Ru2Co3Cu3 (P-4m2)

This crystal was derived from Fe2Co3Cu3 (P-4m2; itself made from Ni3Fe by substitution) by replacing Fe by Ru.

Structure relaxed by PBEsol in the program GPAW. Also run on that structure: r2SCAN (VASP) and LDA (VASP). Relaxed separately: the machine-learned potential MACE-MPA-0.

Computing times, on virtual CPUs of a shared Intel Xeon server
Method | k-points | One run
PBEsol (GPAW) | 11×11×6 | 5 min on 8 CPUs
LDA (VASP) | 11×11×6 | not given
r2SCAN (VASP) | 11×11×6 | not given
MACE-MPA-0 | n/a | under 1 s on 1 CPU
One run is the wall time to compute the 8-atom cell from scratch, at fixed geometry with those k-points, plus any analysis of its bands, orbitals and charges, which differs between methods.

The density of states is a broadened average over interpolated bands, and can be 20% or more from the value at the Fermi level itself. Bulk Ru2Co3Cu3 was computed with parallel spins. At its relaxed geometry under PBEsol, one antiparallel start ends about 50 meV per magnetic atom higher, and no other order was tried.

The crystal is tetragonal (P-4m2). Its primitive cell in extended XYZ format, in Å:
8
Lattice="2.5712 0 2.5712 2.5712 0 -2.5712 0 7.1047 0" pbc="T T T"
Ru 0 0 0
Ru 0 3.552 0
Co 2.571 0 0
Co 1.286 1.742 1.286
Co 1.286 5.363 -1.286
Cu 1.286 1.767 -1.286
Cu 2.571 3.552 0
Cu 1.286 5.338 1.286

Property | Method and value
Formation energy (eV/atom) | PBEsol gives 0.283, MACE-MPA-0 gives 0.242
Spin moment per atom (μB) | PBEsol gives 0.89, r2SCAN gives 1.15, LDA gives 0.77
Volume per atom (Å³) | PBEsol gives 11.74, MACE-MPA-0 gives 12.14
Bulk modulus (GPa) | MACE-MPA-0 gives 172
Density of states at E_F (states/eV per atom) | PBEsol gives 1.09, r2SCAN gives 0.61, LDA gives 1.39

It has no band gap in PBEsol, and the states at the Fermi level are mainly Co d and Ru d.

At 0 K, MACE-MPA-0 finds no imaginary vibration in a supercell of 32 atoms. In PBEsol it is unstable against its elements.